Crystal record: Hg3PbSe4 (P-43m)

This crystal was derived from HgSe (F-43m) by replacing 25% of the Hg by Pb in an ordered pattern.

Our DFT code relaxed the cell in r2SCAN, with our DFT code's soft PAW datasets, plane waves to 500 eV, Gaussian smearing of 0.02 eV. A copy was also relaxed with the hybrid HSE06 (our DFT code) and PBEsol (VASP).

Computing times, on virtual CPUs of a shared AMD EPYC server
Method | k-points | One run
r2SCAN (our DFT code) | 4×4×4 | 34 s on 1 CPU
r2SCAN (GPAW) | 4×4×4 | not given
PBEsol (VASP) | 4×4×4 | not given
r2SCAN+rVV10+SOC (our DFT code) | 4×4×4 | 62 s on 2 CPUs
HSE06 (our DFT code) | 3×3×3 | 44 s on 2 CPUs
HSE06 (VASP) | 3×3×3 | not given
One run is the wall time to compute the 8-atom cell from scratch, at fixed geometry with those k-points, plus any analysis of its bands, orbitals and charges, which differs between methods. Semilocal runs correct the energies, forces and stresses of HSE06 (our DFT code) and HSE06 (VASP) for a coarse k-mesh, and a single run's time leaves them out.

Spin-orbit coupling is left out of the properties listed below, though the crystal holds Hg and Pb. The HSE06 k-mesh is coarse, which can put its gap about 0.1 eV off.

The crystal is cubic (P-43m). Its primitive cell in POSCAR format:
Hg3PbSe4
1.0
0 -6.3491 0
-6.3491 0 0
0 0 -6.3491
Se Pb Hg
4 1 3
Direct
0.2652 0.2652 0.2652
0.2652 0.7348 0.7348
0.7348 0.2652 0.7348
0.7348 0.7348 0.2652
0 0 0
0 0.5 0.5
0.5 0 0.5
0.5 0.5 0

Hg has 4 Se at 2.70 Å; Pb has 4 Se at 2.92 Å.

Property | Method and value
Band gap (eV) | r2SCAN gives 0.46, HSE06 gives 0.78, PBEsol gives 0.31
Formation energy (eV/atom) | r2SCAN gives −0.271, HSE06 gives −0.306, PBEsol gives −0.189
Volume per atom (Å³) | r2SCAN gives 31.99, HSE06 gives 31.98, PBEsol gives 31.34
Bulk modulus (GPa) | PBEsol gives 46
Harmonic-mean electron mass (m_e) | r2SCAN gives 0.392, HSE06 gives 0.340
Harmonic-mean hole mass (m_e) | r2SCAN gives 1.46, HSE06 gives 1.33, PBEsol gives 1.44

In r2SCAN the gap is indirect; the valence edge is mainly Se p; the conduction edge is mainly Se p and Hg s. GAM in the program VASP disagrees on the volume per atom, giving 35.37 Å³.

At 0 K, r2SCAN finds a vibration that is very soft or unstable, though r2SCAN in the program GPAW finds no imaginary vibration at the zone centre. Its r2SCAN energy of mixing from HgSe and PbSe in the F-43m structure is +29 meV/atom.